Relaxed structures: Sr2ScNbO6

In Sr2ScNbO6, every Sr atom was replaced by Mg, Ca or Pb. Each began in the structure of Sr2ScNbO6, and the atoms and the lattice relaxed within its symmetry.

Sr2ScNbO6 (Fm-3m), unstable to distortion according to a learned potential, relaxed in HSE06 (VASP):
{"group": "Fm-3m", "cell": {"a": 8.084}, "sites": [["Nb", "4b", 0, 0, 0.5], ["O", "24e", 0, 0, 0.2566], ["Sc", "4a", 0, 0, 0], ["Sr", "8c", 0.25, 0.25, 0.25]]}

Sr2ScNbO6 (Fm-3m), unstable to distortion according to a learned potential, relaxed in PBEsol (Quantum ESPRESSO):
{"group": "Fm-3m", "cell": {"a": 8.06}, "sites": [["Nb", "4b", 0, 0, 0.5], ["O", "24e", 0, 0, 0.2553], ["Sc", "4a", 0, 0, 0], ["Sr", "8c", 0.25, 0.25, 0.25]]}

Sr2ScNbO6 (Fm-3m), unstable to distortion according to a learned potential, relaxed in LDA (GPAW):
{"group": "Fm-3m", "cell": {"a": 7.971}, "sites": [["Nb", "4b", 0, 0, 0.5], ["O", "24e", 0, 0, 0.2555], ["Sc", "4a", 0, 0, 0], ["Sr", "8c", 0.25, 0.25, 0.25]]}

Sr2ScNbO6 (Fm-3m), unstable to distortion according to a learned potential, relaxed in SCAN+rVV10 (VASP):
{"group": "Fm-3m", "cell": {"a": 8.079}, "sites": [["Nb", "4b", 0, 0, 0.5], ["O", "24e", 0, 0, 0.2559], ["Sc", "4a", 0, 0, 0], ["Sr", "8c", 0.25, 0.25, 0.25]]}

Sr2ScNbO6 (Fm-3m), unstable to distortion according to a learned potential, relaxed in LAK (VASP):
{"group": "Fm-3m", "cell": {"a": 8.196}, "sites": [["Nb", "4b", 0, 0, 0.5], ["O", "24e", 0, 0, 0.2548], ["Sc", "4a", 0, 0, 0], ["Sr", "8c", 0.25, 0.25, 0.25]]}

Mg2ScNbO6 (Fm-3m), unstable to distortion according to a learned potential, relaxed in PBEsol (Quantum ESPRESSO):
{"group": "Fm-3m", "cell": {"a": 7.914}, "sites": [["Mg", "8c", 0.25, 0.25, 0.25], ["Nb", "4b", 0, 0, 0.5], ["O", "24e", 0, 0, 0.254], ["Sc", "4a", 0, 0, 0]]}

Mg2ScNbO6 (Fm-3m), unstable to distortion according to a learned potential, relaxed in r2SCAN (VASP):
{"group": "Fm-3m", "cell": {"a": 7.938}, "sites": [["Mg", "8c", 0.25, 0.25, 0.25], ["Nb", "4b", 0, 0, 0.5], ["O", "24e", 0, 0, 0.2545], ["Sc", "4a", 0, 0, 0]]}

Mg2ScNbO6 (Fm-3m), unstable to distortion according to a learned potential, relaxed in LDA (GPAW):
{"group": "Fm-3m", "cell": {"a": 7.827}, "sites": [["Mg", "8c", 0.25, 0.25, 0.25], ["Nb", "4b", 0, 0, 0.5], ["O", "24e", 0, 0, 0.2541], ["Sc", "4a", 0, 0, 0]]}

Mg2ScNbO6 (Fm-3m), unstable to distortion according to a learned potential, relaxed in SCAN+rVV10 (VASP):
{"group": "Fm-3m", "cell": {"a": 7.92}, "sites": [["Mg", "8c", 0.25, 0.25, 0.25], ["Nb", "4b", 0, 0, 0.5], ["O", "24e", 0, 0, 0.2545], ["Sc", "4a", 0, 0, 0]]}

Mg2ScNbO6 (Fm-3m), unstable to distortion according to a learned potential, relaxed in LAK (VASP):
{"group": "Fm-3m", "cell": {"a": 8.038}, "sites": [["Mg", "8c", 0.25, 0.25, 0.25], ["Nb", "4b", 0, 0, 0.5], ["O", "24e", 0, 0, 0.2535], ["Sc", "4a", 0, 0, 0]]}

Ca2ScNbO6 (Fm-3m), unstable to distortion according to a learned potential, relaxed in LDA (GPAW):
{"group": "Fm-3m", "cell": {"a": 7.886}, "sites": [["Ca", "8c", 0.25, 0.25, 0.25], ["Nb", "4b", 0, 0, 0.5], ["O", "24e", 0, 0, 0.2547], ["Sc", "4a", 0, 0, 0]]}

Ca2ScNbO6 (Fm-3m), unstable to distortion according to a learned potential, relaxed in SCAN+rVV10 (VASP):
{"group": "Fm-3m", "cell": {"a": 7.989}, "sites": [["Ca", "8c", 0.25, 0.25, 0.25], ["Nb", "4b", 0, 0, 0.5], ["O", "24e", 0, 0, 0.2552], ["Sc", "4a", 0, 0, 0]]}

Ca2ScNbO6 (Fm-3m), unstable to distortion according to a learned potential, relaxed in LAK (VASP):
{"group": "Fm-3m", "cell": {"a": 8.106}, "sites": [["Ca", "8c", 0.25, 0.25, 0.25], ["Nb", "4b", 0, 0, 0.5], ["O", "24e", 0, 0, 0.2541], ["Sc", "4a", 0, 0, 0]]}

Pb2ScNbO6 (Fm-3m), unstable to distortion according to a learned potential, relaxed in HSE06 (VASP):
{"group": "Fm-3m", "cell": {"a": 8.118}, "sites": [["Nb", "4b", 0, 0, 0.5], ["O", "24e", 0, 0, 0.257], ["Pb", "8c", 0.25, 0.25, 0.25], ["Sc", "4a", 0, 0, 0]]}

Pb2ScNbO6 (Fm-3m), unstable to distortion according to a learned potential, relaxed in LDA (GPAW):
{"group": "Fm-3m", "cell": {"a": 8.007}, "sites": [["Nb", "4b", 0, 0, 0.5], ["O", "24e", 0, 0, 0.2558], ["Pb", "8c", 0.25, 0.25, 0.25], ["Sc", "4a", 0, 0, 0]]}

Pb2ScNbO6 (Fm-3m), unstable to distortion according to a learned potential, relaxed in SCAN+rVV10 (VASP):
{"group": "Fm-3m", "cell": {"a": 8.112}, "sites": [["Nb", "4b", 0, 0, 0.5], ["O", "24e", 0, 0, 0.2562], ["Pb", "8c", 0.25, 0.25, 0.25], ["Sc", "4a", 0, 0, 0]]}

Pb2ScNbO6 (Fm-3m), unstable to distortion according to a learned potential, relaxed in LAK (VASP):
{"group": "Fm-3m", "cell": {"a": 8.237}, "sites": [["Nb", "4b", 0, 0, 0.5], ["O", "24e", 0, 0, 0.2551], ["Pb", "8c", 0.25, 0.25, 0.25], ["Sc", "4a", 0, 0, 0]]}

Ca2ScNbO6 (Fm-3m), held on the lattice of Sr2ScNbO6, relaxed in HSE06 (VASP):
{"group": "Fm-3m", "cell": {"a": 8.084}, "sites": [["Ca", "8c", 0.25, 0.25, 0.25], ["Nb", "4b", 0, 0, 0.5], ["O", "24e", 0, 0, 0.2565], ["Sc", "4a", 0, 0, 0]]}

Ca2ScNbO6 (Fm-3m), held on the lattice of Sr2ScNbO6, relaxed in PBEsol (Quantum ESPRESSO):
{"group": "Fm-3m", "cell": {"a": 8.06}, "sites": [["Ca", "8c", 0.25, 0.25, 0.25], ["Nb", "4b", 0, 0, 0.5], ["O", "24e", 0, 0, 0.2552], ["Sc", "4a", 0, 0, 0]]}

Ca2ScNbO6 (Fm-3m), held on the lattice of Sr2ScNbO6, relaxed in r2SCAN (VASP):
{"group": "Fm-3m", "cell": {"a": 8.106}, "sites": [["Ca", "8c", 0.25, 0.25, 0.25], ["Nb", "4b", 0, 0, 0.5], ["O", "24e", 0, 0, 0.2559], ["Sc", "4a", 0, 0, 0]]}

Ca2ScNbO6 (Fm-3m), held on the lattice of Sr2ScNbO6, relaxed in LDA (GPAW):
{"group": "Fm-3m", "cell": {"a": 7.971}, "sites": [["Ca", "8c", 0.25, 0.25, 0.25], ["Nb", "4b", 0, 0, 0.5], ["O", "24e", 0, 0, 0.2553], ["Sc", "4a", 0, 0, 0]]}

Ca2ScNbO6 (Fm-3m), held on the lattice of Sr2ScNbO6, relaxed in SCAN+rVV10 (VASP):
{"group": "Fm-3m", "cell": {"a": 8.079}, "sites": [["Ca", "8c", 0.25, 0.25, 0.25], ["Nb", "4b", 0, 0, 0.5], ["O", "24e", 0, 0, 0.2558], ["Sc", "4a", 0, 0, 0]]}

Ca2ScNbO6 (Fm-3m), held on the lattice of Sr2ScNbO6, relaxed in LAK (VASP):
{"group": "Fm-3m", "cell": {"a": 8.196}, "sites": [["Ca", "8c", 0.25, 0.25, 0.25], ["Nb", "4b", 0, 0, 0.5], ["O", "24e", 0, 0, 0.2547], ["Sc", "4a", 0, 0, 0]]}
